BaLaIr2Ge2 (P4mm)

This crystal was built from BaLaRu2Ge2 (P4mm) by replacing Ru by Ir.

Method
Structure relaxed by r2SCAN in a DFT program. Relaxed separately: the hybrid HSE06.

Computing times, on virtual CPUs of a shared AMD EPYC server
Method | k-points | One run
r2SCAN | 9×9×5 | 68 s on 1 CPU
r2SCAN+SOC | 9×9×5 | 3 min on 8 CPUs
HSE12s | 7×7×4 | 72 s on 4 CPUs
HSE06 | 7×7×4 | 61 s on 4 CPUs
One run is the wall time to compute the 6-atom cell from scratch, at fixed geometry with those k-points, plus any analysis of its bands, orbitals and charges, which differs between methods.

The plasma energy is the unscreened one, from the bands' slopes on the Fermi surface, which was sampled on a fine grid of its own, and not on the k-mesh. It is not the plasmon's energy, which is shifted by transitions between bands. Among metals that have been measured, Drude fits to optical data mostly come within 10% of such values for simple and noble metals. They are up to about 40% lower for transition metals and their compounds, and lower still for strongly correlated ones. The mean over directions is a root mean square. Spin-orbit coupling can matter with Ir: in tests on metals with 5d elements, it lowered the plasma energy by 5% typically and 17% at most. The resistivity is only the part that phonons cause in a perfect, ordered crystal, by the Boltzmann equation with harmonic phonons and no thermal expansion. In tests, half of 74 compounds measured 1.1 to 2 times r2SCAN's value, or 1.2 to 2.1 times PBEsol's, in part from their defects. A quarter measured more, carbides often several times as much, and a few about a third less than was computed. Spin-orbit coupling is left out, and can matter with Ir: in tests with Ta, W, Re, Ir and Pt, leaving it out put the resistivity 4 to 36% low. The mean over directions is the inverse of the mean conductivity, and is near a polycrystal's value. HSE06 tends to make a metal's bands too wide and its moments too large, so a GGA is often nearer to measurement.

Structure
data_BaLaIr2Ge2
_symmetry_space_group_name_H-M 'P4mm'
_symmetry_Int_Tables_number 99
_cell_length_a 4.226
_cell_length_b 4.226
_cell_length_c 8.134
_cell_angle_alpha 90
_cell_angle_beta 90
_cell_angle_gamma 90
loop_
_atom_site_label
_atom_site_fract_x
_atom_site_fract_y
_atom_site_fract_z
Ge1 0 0 0.492
Ge2 0.5 0.5 0.8292
Ir1 0 0.5 0.6571
Ba1 0 0 0.9961
La1 0.5 0.5 0.3771

Properties
Formation energy (eV/atom): r2SCAN gives −0.729, HSE06 gives −0.785
Volume per atom (Å³): r2SCAN gives 24.21, HSE06 gives 25.51
Resistivity from phonons at 300 K (mean over directions), in μΩ cm: r2SCAN gives 113.2
Drude plasma energy (mean over directions), in eV: r2SCAN gives 2.24

It has no band gap in r2SCAN. It has none in HSE12s or HSE06 either. PBEsol in a DFT program disagrees on the resistivity from phonons at 300 K (mean over directions), giving 66.9 μΩ cm.

Stability
At 0 K, r2SCAN finds no imaginary vibration in a supercell of 108 atoms.